Mg2HfTi3O10 (Cm)

The starting structure is that of MgTi2O5 (Cmcm), with 1/4 of the Ti replaced by Hf in one ordered arrangement.

We optimised the atoms and lattice with plane-wave HSE06 in our DFT code, keeping the symmetry. For comparison we relaxed it with the machine-learned potential MACE-MPA-0 and PBEsol (our DFT code).

Computing times, on virtual CPUs of a shared Intel Xeon server
Method | k-points | One run
HSE06 (our DFT code) | 7×7×3 | 3.1 min on 6 CPUs
PBEsol (our DFT code) | 7×7×3 | 1.9 min on 1 CPU
r2SCAN (our DFT code) | 7×7×3 | 3.8 min on 1 CPU
OFR2 (VASP) | 7×7×3 | not given
r2SCAN (our DFT code, second run) | 7×7×3 | 2.2 min on 1 CPU
N12-SX (VASP) | 4×4×2 | not given
MACE-MPA-0 | n/a | under 1 s on 1 CPU
PBEsol+DMFT (w2dynamics) | 10×10×4 | not given
One run is the wall time to compute the 16-atom cell from scratch, at fixed geometry with those k-points, plus any analysis of its bands, orbitals and charges, which differs between methods. DMFT's k-points and times are for primitive cells, which can have fewer atoms, and one run covers its bands and all the iterations of its loop.

The crystal is monoclinic (Cm). Its primitive cell in extended XYZ format, in Å:
16
Lattice="4.9275 -1.8957 -0.0437 4.9275 1.8957 -0.0437 -0.0897 0 10.084" pbc="T T T"
O 2.976 0 9.482
O 6.752 0 0.563
O 6.735 0 4.254
O 2.982 0 5.623
O 0.319 0 8.97
O 9.41 0 1.056
O 7.616 0 7.586
O 2.134 0 2.461
O 0.547 0 6.126
O 9.419 0 3.76
Mg 1.812 0 7.639
Mg 7.91 0 2.415
Ti 8.439 0 9.392
Ti 1.306 0 0.676
Ti 1.282 0 4.311
Hf 8.485 0 5.659

Hf has 6 O at 1.95 to 2.24 Å; Mg has 6 O at 1.97 to 2.33 Å; Ti has 6 O at 1.78 to 2.18 Å.

Property | Method and value
Formation energy (eV/atom) | HSE06 gives −3.203, PBEsol gives −3.125
Bulk modulus (GPa) | MACE-MPA-0 gives 148, PBEsol gives 166
Shear modulus (GPa) | MACE-MPA-0 gives 68, PBEsol gives 70

At 0 K, PBEsol finds no imaginary vibration at the zone centre.